Relaxed structures: LaScRhSi2

One point defect at a time was put into LaScRhSi2: Rh-on-Sc antisite; Rh vacancy. The perfect cell has 25 atoms. Its lattice was held, and the atoms relaxed.

LaScRhSi2 (I-4m2), relaxed in r2SCAN+rVV10:
{"group": "I-4m2", "cell": {"a": 4.186, "c": 11.077}, "sites": [["La", "2a", 0, 0, 0], ["Rh", "2c", 0, 0.5, 0.25], ["Sc", "2d", 0, 0.5, 0.75], ["Si", "4e", 0, 0, 0.3905]]}

A neutral Rh-on-Sc antisite in LaScRhSi2 (I-4m2), 25-atom cell, relaxed in r2SCAN:
{"group": "I-4", "cell": {"a": 9.389, "c": 11.105}, "sites": [["La", "2a", 0, 0, 0], ["La", "8g", 0.0975, 0.2993, 0.5109], ["Rh", "2c", 0, 0.5, 0.25], ["Rh", "2d", 0, 0.5, 0.75], ["Rh", "8g", 0.1017, 0.8032, 0.7516], ["Sc", "8g", 0.0884, 0.7801, 0.2511], ["Si", "4e", 0, 0, 0.3839], ["Si", "8g", 0.0963, 0.3083, 0.8635], ["Si", "8g", 0.1013, 0.2972, 0.0907]]}

A neutral Rh-on-Sc antisite in LaScRhSi2 (I-4m2), 25-atom cell, relaxed in PBEsol:
{"group": "I-4", "cell": {"a": 9.283, "c": 11.018}, "sites": [["La", "2a", 0, 0, 0], ["La", "8g", 0.0981, 0.2992, 0.5099], ["Rh", "2c", 0, 0.5, 0.25], ["Rh", "2d", 0, 0.5, 0.75], ["Rh", "8g", 0.1023, 0.8038, 0.7521], ["Sc", "8g", 0.0897, 0.7825, 0.2508], ["Si", "4e", 0, 0, 0.3855], ["Si", "8g", 0.0962, 0.3085, 0.8663], ["Si", "8g", 0.1011, 0.2978, 0.0921]]}

A neutral Rh-on-Sc antisite in LaScRhSi2 (I-4m2), 25-atom cell, relaxed in r2SCAN+rVV10:
{"group": "I-4", "cell": {"a": 9.361, "c": 11.077}, "sites": [["La", "2a", 0, 0, 0], ["La", "8g", 0.0977, 0.2993, 0.5106], ["Rh", "2c", 0, 0.5, 0.25], ["Rh", "2d", 0, 0.5, 0.75], ["Rh", "8g", 0.1018, 0.8033, 0.7517], ["Sc", "8g", 0.0887, 0.7805, 0.2511], ["Si", "4e", 0, 0, 0.3842], ["Si", "8g", 0.0963, 0.3082, 0.8641], ["Si", "8g", 0.1012, 0.2973, 0.0909]]}

A neutral Rh vacancy in LaScRhSi2 (I-4m2), 25-atom cell, relaxed in r2SCAN:
{"group": "I-4", "cell": {"a": 9.389, "c": 11.105}, "sites": [["La", "2a", 0, 0, 0], ["La", "8g", 0.093, 0.3041, 0.5058], ["Rh", "8g", 0.1043, 0.8026, 0.7502], ["Sc", "2d", 0, 0.5, 0.75], ["Sc", "8g", 0.0884, 0.7821, 0.2533], ["Si", "4e", 0, 0, 0.3869], ["Si", "8g", 0.1045, 0.2913, 0.8779], ["Si", "8g", 0.1094, 0.2848, 0.0932]]}

A neutral Rh vacancy in LaScRhSi2 (I-4m2), 25-atom cell, relaxed in PBEsol:
{"group": "I-4", "cell": {"a": 9.283, "c": 11.018}, "sites": [["La", "2a", 0, 0, 0], ["La", "8g", 0.0926, 0.3043, 0.5061], ["Rh", "8g", 0.1042, 0.8033, 0.7502], ["Sc", "2d", 0, 0.5, 0.75], ["Sc", "8g", 0.0872, 0.779, 0.2538], ["Si", "4e", 0, 0, 0.3867], ["Si", "8g", 0.1046, 0.2898, 0.877], ["Si", "8g", 0.1094, 0.2841, 0.092]]}

A neutral Rh vacancy in LaScRhSi2 (I-4m2), 25-atom cell, relaxed in r2SCAN+rVV10:
{"group": "I-4", "cell": {"a": 9.361, "c": 11.077}, "sites": [["La", "2a", 0, 0, 0], ["La", "8g", 0.093, 0.3041, 0.5058], ["Rh", "8g", 0.1042, 0.8027, 0.7502], ["Sc", "2d", 0, 0.5, 0.75], ["Sc", "8g", 0.0881, 0.7814, 0.2534], ["Si", "4e", 0, 0, 0.3869], ["Si", "8g", 0.1045, 0.291, 0.8777], ["Si", "8g", 0.1093, 0.2849, 0.093]]}
